Nb3NiAl2C (Fd-3m)

The starting structure is that of Ta3CoAl2C (Fd-3m), with Co replaced by Ni, and Ta replaced by Nb.

VASP relaxed the atoms and the lattice in PBE, with PBE PAW potentials (C, Al, Ni_pv, Nb_pv), a 520 eV cutoff, Gaussian smearing of 0.1 eV and 4×4×4 k-points along the computed cell's own vectors. The spins are collinear and spin–orbit coupling is left out, so no moment has an orbital part. An atom's moment is the part within a sphere round it, so the atoms' moments needn't add up to the cell's.

Computing times, on virtual CPUs of a shared server
Method | k-points | Work | Runs | Total CPU time
PBE (VASP) | 4×4×4 | 1 cell of 28 atoms, relaxed | 4 | 3.7 h
A total includes any relaxation, mostly from another method's geometry, and further runs for band edges, spin states, other properties or references, whose cells and meshes can differ.

The PBE formation energy is against the pure elements, each relaxed by the same method, and has no fitted corrections. In a test on known compounds, such values lay typically 0.05 eV per atom from measured enthalpies, and over 0.18 in one case of ten. It doesn't show whether the crystal is stable against other compounds.

The crystal is cubic (Fd-3m). Its 28-atom cell in POSCAR format:
Nb3NiAl2C
1.0
0 5.849 5.849
5.849 0 5.849
5.849 5.849 0
C Al Ni Nb
4 8 4 12
Direct
0.125 0.125 0.125
0.625 0.125 0.125
0.125 0.625 0.125
0.125 0.125 0.625
0.4176 0.4176 0.4176
0.5028 0.8324 0.8324
0.8324 0.5028 0.8324
0.8324 0.8324 0.5028
0.4176 0.7472 0.4176
0.4176 0.4176 0.7472
0.7472 0.4176 0.4176
0.8324 0.8324 0.8324
0.625 0.625 0.625
0.125 0.625 0.625
0.625 0.125 0.625
0.625 0.625 0.125
0.0641 0.4359 0.0641
0.8141 0.1859 0.1859
0.1859 0.8141 0.8141
0.8141 0.1859 0.8141
0.1859 0.1859 0.8141
0.8141 0.8141 0.1859
0.0641 0.0641 0.4359
0.4359 0.0641 0.0641
0.0641 0.4359 0.4359
0.4359 0.4359 0.0641
0.1859 0.8141 0.1859
0.4359 0.0641 0.4359

Spin moments in μB, in the same order of atoms:
PBE: 0.00 0.00 0.00 0.00 0.00 0.00 0.00 0.00 0.00 0.00 0.00 0.00 0.00 0.00 0.00 0.00 0.00 0.00 0.00 0.00 0.00 0.00 0.00 0.00 0.00 0.00 0.00 0.00

Property | Method and value
Net spin moment of the 28-atom cell | PBE gives 0.00 μB
Formation energy | PBE gives −0.569 eV/atom
Volume | PBE gives 14.29 Å³ per atom

In PBE the state given has no atom with a moment of 0.1 μB or more, and no gap or one of under 0.1 eV. Its spins started with sizes of 1.5 μB on Ni. The crystal was first relaxed from a start with parallel spins, and two other patterns of signs were then tried at that geometry. Both ended with much the same moments as the first. An order that wasn't tried may lie lower. The relaxation kept the symmetry of the atoms and their starting spins. Any distortions of under 0.02 Å were then averaged out.